Relaxed structures: W2Mn4GeSi

In W2Mn4GeSi, a fraction x of the Mn atoms was replaced by Cr. Every composition used one cell of 16 atoms with 8 of these sites, and the atoms and the lattice relaxed.

W2Mn4GeSi (P4/mmm), relaxed in r2SCAN:
{"group": "P4/mmm", "cell": {"a": 4.17, "c": 5.643}, "sites": [["Ge", "1b", 0, 0, 0.5], ["Mn", "4i", 0, 0.5, 0.2562], ["Si", "1d", 0.5, 0.5, 0.5], ["W", "1a", 0, 0, 0], ["W", "1c", 0.5, 0.5, 0]]}

W2Mn4GeSi (P4/mmm), relaxed in r2SCAN+rVV10:
{"group": "P4/mmm", "cell": {"a": 4.16, "c": 5.631}, "sites": [["Ge", "1b", 0, 0, 0.5], ["Mn", "4i", 0, 0.5, 0.2563], ["Si", "1d", 0.5, 0.5, 0.5], ["W", "1a", 0, 0, 0], ["W", "1c", 0.5, 0.5, 0]]}

W4Mn5Cr3Ge2Si2 (Fmm2), relaxed in PBEsol:
{"group": "Fmm2", "cell": {"a": 8.408, "b": 8.408, "c": 11.197}, "sites": [["Cr", "4a", 0, 0, 0.6208], ["Cr", "8b", 0.25, 0.25, 0.3787], ["Ge", "8d", 0.2488, 0, 0.0001], ["Mn", "4a", 0, 0, 0.1224], ["Mn", "4a", 0, 0, 0.3802], ["Mn", "4a", 0, 0, 0.881], ["Mn", "8b", 0.25, 0.25, 0.1186], ["Si", "8c", 0, 0.2484, 0], ["W", "8c", 0, 0.25, 0.7502], ["W", "8d", 0.2497, 0, 0.2502]]}

W4Mn3Cr5Ge2Si2 (Fmm2), spin-polarized, relaxed in PBEsol:
{"group": "Fmm2", "cell": {"a": 8.508, "b": 8.51, "c": 11.092}, "sites": [["Cr", "4a", 0, 0, 0.1166], ["Cr", "4a", 0, 0, 0.6226], ["Cr", "4a", 0, 0, 0.8854], ["Cr", "8b", 0.25, 0.25, 0.3785], ["Ge", "8c", 0, 0.2456, 0.5001], ["Mn", "4a", 0, 0, 0.3788], ["Mn", "8b", 0.25, 0.25, 0.119], ["Si", "8d", 0.245, 0, 0.5], ["W", "8c", 0, 0.2497, 0.2503], ["W", "8d", 0.2499, 0, 0.7504]]}

W4Mn3Cr5Ge2Si2 (Fmm2), spin-polarized, relaxed in r2SCAN+rVV10:
{"group": "Fmm2", "cell": {"a": 8.759, "b": 8.759, "c": 10.946}, "sites": [["Cr", "4a", 0, 0, 0.1276], ["Cr", "4a", 0, 0, 0.6215], ["Cr", "4a", 0, 0, 0.8813], ["Cr", "8b", 0.25, 0.25, 0.3769], ["Ge", "8c", 0, 0.2481, 0.9999], ["Mn", "4a", 0, 0, 0.3851], ["Mn", "8b", 0.25, 0.25, 0.1151], ["Si", "8d", 0.2481, 0, 0.9995], ["W", "8c", 0, 0.2486, 0.7504], ["W", "8d", 0.2485, 0, 0.7503]]}

W4MnCr7Ge2Si2 (Fmm2), spin-polarized, relaxed in PBEsol:
{"group": "Fmm2", "cell": {"a": 8.591, "b": 8.591, "c": 11.025}, "sites": [["Cr", "4a", 0, 0, 0.1219], ["Cr", "4a", 0, 0, 0.3822], ["Cr", "4a", 0, 0, 0.6191], ["Cr", "8b", 0.25, 0.25, 0.1189], ["Cr", "8b", 0.25, 0.25, 0.3812], ["Ge", "8d", 0.2475, 0, 0.9998], ["Mn", "4a", 0, 0, 0.8793], ["Si", "8c", 0, 0.2469, 0.9997], ["W", "8c", 0, 0.2499, 0.7495], ["W", "8d", 0.2494, 0, 0.7496]]}

W2Cr4GeSi (P4/mmm), spin-polarized, relaxed in r2SCAN:
{"group": "P4/mmm", "cell": {"a": 4.347, "c": 5.572}, "sites": [["Cr", "4i", 0, 0.5, 0.2573], ["Ge", "1b", 0, 0, 0.5], ["Si", "1d", 0.5, 0.5, 0.5], ["W", "1a", 0, 0, 0], ["W", "1c", 0.5, 0.5, 0]]}

W2Cr4GeSi (P4/mmm), spin-polarized, relaxed in PBEsol:
{"group": "P4/mmm", "cell": {"a": 4.313, "c": 5.516}, "sites": [["Cr", "4i", 0, 0.5, 0.2607], ["Ge", "1b", 0, 0, 0.5], ["Si", "1d", 0.5, 0.5, 0.5], ["W", "1a", 0, 0, 0], ["W", "1c", 0.5, 0.5, 0]]}

W2Cr4GeSi (P4/mmm), spin-polarized, relaxed in r2SCAN+rVV10:
{"group": "P4/mmm", "cell": {"a": 4.334, "c": 5.562}, "sites": [["Cr", "4i", 0, 0.5, 0.2574], ["Ge", "1b", 0, 0, 0.5], ["Si", "1d", 0.5, 0.5, 0.5], ["W", "1a", 0, 0, 0], ["W", "1c", 0.5, 0.5, 0]]}
